Relaxed structures: ZrPt2S6

In ZrPt2S6, every Zr atom was replaced by Mo or Hf. Each began in the structure of ZrPt2S6, and the atoms and the lattice relaxed within its symmetry.

ZrPt2S6 (C2/m), relaxed in r2SCAN+rVV10 (VASP):
{"group": "C2/m", "cell": {"a": 13.227, "b": 3.588, "c": 7.93, "beta": 105.09}, "sites": [["Pt", "4i", 0.1676, 0.5, 0.3288], ["S", "4i", 0.023, 0.5, 0.7846], ["S", "4i", 0.1529, 0, 0.5208], ["S", "4i", 0.1984, 0, 0.144], ["Zr", "2a", 0, 0, 0]]}

MoPt2S6 (C2/m), spin-polarized, unstable to distortion according to a learned potential, relaxed in r2SCAN+rVV10 (VASP):
{"group": "C2/m", "cell": {"a": 12.321, "b": 3.481, "c": 8.138, "beta": 100.67}, "sites": [["Mo", "2a", 0, 0, 0], ["Pt", "4i", 0.1674, 0.5, 0.3341], ["S", "4i", 0.0248, 0.5, 0.7972], ["S", "4i", 0.1449, 0, 0.524], ["S", "4i", 0.1952, 0, 0.1439]]}

MoPt2S6 (C2/m), spin-polarized, unstable to distortion according to a learned potential, relaxed in rev-vdW-DF2 (VASP):
{"group": "C2/m", "cell": {"a": 12.087, "b": 3.476, "c": 8.087, "beta": 99.48}, "sites": [["Mo", "2a", 0, 0, 0], ["Pt", "4i", 0.1671, 0.5, 0.3329], ["S", "4i", 0.0292, 0.5, 0.7969], ["S", "4i", 0.1421, 0, 0.5258], ["S", "4i", 0.1961, 0, 0.1382]]}

HfPt2S6 (C2/m), relaxed in r2SCAN+rVV10 (VASP):
{"group": "C2/m", "cell": {"a": 13.163, "b": 3.573, "c": 7.982, "beta": 104.97}, "sites": [["Hf", "2a", 0, 0, 0], ["Pt", "4i", 0.1675, 0.5, 0.3295], ["S", "4i", 0.0231, 0.5, 0.7891], ["S", "4i", 0.1524, 0, 0.5206], ["S", "4i", 0.1966, 0, 0.1439]]}

HfPt2S6 (C2/m), relaxed in rev-vdW-DF2 (VASP):
{"group": "C2/m", "cell": {"a": 13.013, "b": 3.586, "c": 7.899, "beta": 104.24}, "sites": [["Hf", "2a", 0, 0, 0], ["Pt", "4i", 0.1673, 0.5, 0.3273], ["S", "4i", 0.026, 0.5, 0.7874], ["S", "4i", 0.1506, 0, 0.5212], ["S", "4i", 0.1988, 0, 0.1397]]}
